Relaxed structures: Nb3Mo2Ru5

In Nb3Mo2Ru5, every Nb atom was replaced by Ti or W. Each began in the structure of Nb3Mo2Ru5, and the atoms and the lattice relaxed within its symmetry.

Nb3Mo2Ru5 (P4/mmm), unstable to distortion according to a learned potential, relaxed in r2SCAN:
{"group": "P4/mmm", "cell": {"a": 2.933, "c": 17.853}, "sites": [["Mo", "2g", 0, 0, 0.0997], ["Nb", "1b", 0, 0, 0.5], ["Nb", "2g", 0, 0, 0.3007], ["Ru", "1c", 0.5, 0.5, 0], ["Ru", "2h", 0.5, 0.5, 0.1929], ["Ru", "2h", 0.5, 0.5, 0.4064]]}

Nb3Mo2Ru5 (P4/mmm), unstable to distortion according to a learned potential, relaxed in PBEsol:
{"group": "P4/mmm", "cell": {"a": 2.883, "c": 18.077}, "sites": [["Mo", "2g", 0, 0, 0.0997], ["Nb", "1b", 0, 0, 0.5], ["Nb", "2g", 0, 0, 0.3002], ["Ru", "1c", 0.5, 0.5, 0], ["Ru", "2h", 0.5, 0.5, 0.1943], ["Ru", "2h", 0.5, 0.5, 0.4026]]}

Nb3Mo2Ru5 (P4/mmm), unstable to distortion according to a learned potential, relaxed in r2SCAN+D3(BJ):
{"group": "P4/mmm", "cell": {"a": 2.917, "c": 17.81}, "sites": [["Mo", "2g", 0, 0, 0.0996], ["Nb", "1b", 0, 0, 0.5], ["Nb", "2g", 0, 0, 0.3006], ["Ru", "1c", 0.5, 0.5, 0], ["Ru", "2h", 0.5, 0.5, 0.1936], ["Ru", "2h", 0.5, 0.5, 0.4056]]}

Ti3Mo2Ru5 (P4/mmm), unstable to distortion according to a learned potential, relaxed in PBEsol:
{"group": "P4/mmm", "cell": {"a": 2.973, "c": 16.103}, "sites": [["Mo", "2g", 0, 0, 0.108], ["Ru", "1c", 0.5, 0.5, 0], ["Ru", "2h", 0.5, 0.5, 0.2143], ["Ru", "2h", 0.5, 0.5, 0.4037], ["Ti", "1b", 0, 0, 0.5], ["Ti", "2g", 0, 0, 0.3075]]}

W3Mo2Ru5 (P4/mmm), relaxed in PBEsol:
{"group": "P4/mmm", "cell": {"a": 2.751, "c": 19.095}, "sites": [["Mo", "2g", 0, 0, 0.0994], ["Ru", "1c", 0.5, 0.5, 0], ["Ru", "2h", 0.5, 0.5, 0.1995], ["Ru", "2h", 0.5, 0.5, 0.3996], ["W", "1b", 0, 0, 0.5], ["W", "2g", 0, 0, 0.2993]]}

W3Mo2Ru5 (P4/mmm), relaxed in r2SCAN+D3(BJ):
{"group": "P4/mmm", "cell": {"a": 2.756, "c": 19.082}, "sites": [["Mo", "2g", 0, 0, 0.0995], ["Ru", "1c", 0.5, 0.5, 0], ["Ru", "2h", 0.5, 0.5, 0.1997], ["Ru", "2h", 0.5, 0.5, 0.3997], ["W", "1b", 0, 0, 0.5], ["W", "2g", 0, 0, 0.2995]]}

W3Mo2Ru5 (P4/mmm), held on the lattice of Nb3Mo2Ru5, relaxed in r2SCAN:
{"group": "P4/mmm", "cell": {"a": 2.934, "c": 17.849}, "sites": [["Mo", "2g", 0, 0, 0.0994], ["Ru", "1c", 0.5, 0.5, 0], ["Ru", "2h", 0.5, 0.5, 0.2013], ["Ru", "2h", 0.5, 0.5, 0.3997], ["W", "1b", 0, 0, 0.5], ["W", "2g", 0, 0, 0.2991]]}

W3Mo2Ru5 (P4/mmm), held on the lattice of Nb3Mo2Ru5, relaxed in PBEsol:
{"group": "P4/mmm", "cell": {"a": 2.883, "c": 18.077}, "sites": [["Mo", "2g", 0, 0, 0.0995], ["Ru", "1c", 0.5, 0.5, 0], ["Ru", "2h", 0.5, 0.5, 0.2006], ["Ru", "2h", 0.5, 0.5, 0.3998], ["W", "1b", 0, 0, 0.5], ["W", "2g", 0, 0, 0.2994]]}
